Relaxed structures: Pd4Ag3

In Pd4Ag3, a fraction x of the Ag atoms was replaced by Hg. Every composition used one cell of 7 atoms with 3 of these sites, and the atoms and the lattice relaxed.

Pd4Ag3 (Immm), relaxed in r2SCAN (our DFT code):
{"group": "Immm", "cell": {"a": 2.796, "b": 4.024, "c": 19.709}, "sites": [["Ag", "2a", 0, 0, 0], ["Ag", "4i", 0, 0, 0.1436], ["Pd", "4i", 0, 0, 0.285], ["Pd", "4i", 0, 0, 0.4284]]}

Pd4Ag3 (Immm), relaxed in PBEsol (our DFT code):
{"group": "Immm", "cell": {"a": 2.767, "b": 3.987, "c": 19.505}, "sites": [["Ag", "2a", 0, 0, 0], ["Ag", "4i", 0, 0, 0.1435], ["Pd", "4i", 0, 0, 0.2849], ["Pd", "4i", 0, 0, 0.4284]]}

Pd4Ag3 (Immm), relaxed in OFR2 (VASP):
{"group": "Immm", "cell": {"a": 2.771, "b": 3.996, "c": 19.539}, "sites": [["Ag", "2a", 0, 0, 0], ["Ag", "4i", 0, 0, 0.1435], ["Pd", "4i", 0, 0, 0.2849], ["Pd", "4i", 0, 0, 0.4284]]}

Pd4Ag3 (Immm), relaxed in r2SCAN+SOC (our DFT code):
{"group": "Immm", "cell": {"a": 2.796, "b": 4.022, "c": 19.711}, "sites": [["Ag", "2a", 0, 0, 0], ["Ag", "4i", 0, 0, 0.1436], ["Pd", "4i", 0, 0, 0.285], ["Pd", "4i", 0, 0, 0.4284]]}

Pd4Ag3 (Immm), relaxed in HSE06 (our DFT code):
{"group": "Immm", "cell": {"a": 2.809, "b": 4.034, "c": 19.792}, "sites": [["Ag", "2a", 0, 0, 0], ["Ag", "4i", 0, 0, 0.1438], ["Pd", "4i", 0, 0, 0.2851], ["Pd", "4i", 0, 0, 0.4285]]}

Pd4Ag2Hg (Immm), relaxed in PBEsol (our DFT code):
{"group": "Immm", "cell": {"a": 2.888, "b": 3.831, "c": 19.971}, "sites": [["Ag", "4i", 0, 0, 0.1457], ["Hg", "2a", 0, 0, 0], ["Pd", "4i", 0, 0, 0.2844], ["Pd", "4i", 0, 0, 0.4267]]}

Pd4Ag2Hg (Immm), relaxed in OFR2 (VASP):
{"group": "Immm", "cell": {"a": 2.904, "b": 3.832, "c": 20.054}, "sites": [["Ag", "4i", 0, 0, 0.1461], ["Hg", "2a", 0, 0, 0], ["Pd", "4i", 0, 0, 0.2843], ["Pd", "4i", 0, 0, 0.4263]]}

Pd4Ag2Hg (Immm), relaxed in r2SCAN+SOC (our DFT code):
{"group": "Immm", "cell": {"a": 2.946, "b": 3.808, "c": 20.268}, "sites": [["Ag", "4i", 0, 0, 0.1458], ["Hg", "2a", 0, 0, 0], ["Pd", "4i", 0, 0, 0.2843], ["Pd", "4i", 0, 0, 0.4271]]}

Pd4Ag2Hg (Immm), relaxed in HSE06 (our DFT code):
{"group": "Immm", "cell": {"a": 2.978, "b": 3.778, "c": 20.444}, "sites": [["Ag", "4i", 0, 0, 0.146], ["Hg", "2a", 0, 0, 0], ["Pd", "4i", 0, 0, 0.2845], ["Pd", "4i", 0, 0, 0.4274]]}

Pd4AgHg2 (Immm), relaxed in PBEsol (our DFT code):
{"group": "Immm", "cell": {"a": 2.983, "b": 3.783, "c": 20.063}, "sites": [["Ag", "2a", 0, 0, 0], ["Hg", "4i", 0, 0, 0.1437], ["Pd", "4i", 0, 0, 0.2854], ["Pd", "4i", 0, 0, 0.4289]]}

Pd4Hg3 (Immm), relaxed in PBEsol (our DFT code):
{"group": "Immm", "cell": {"a": 3.005, "b": 3.705, "c": 20.88}, "sites": [["Hg", "2a", 0, 0, 0], ["Hg", "4i", 0, 0, 0.1471], ["Pd", "4i", 0, 0, 0.2853], ["Pd", "4i", 0, 0, 0.4275]]}

Pd4Hg3 (Immm), relaxed in HSE06 (our DFT code):
{"group": "Immm", "cell": {"a": 3.075, "b": 3.642, "c": 21.452}, "sites": [["Hg", "2a", 0, 0, 0], ["Hg", "4i", 0, 0, 0.1476], ["Pd", "4i", 0, 0, 0.2858], ["Pd", "4i", 0, 0, 0.4276]]}
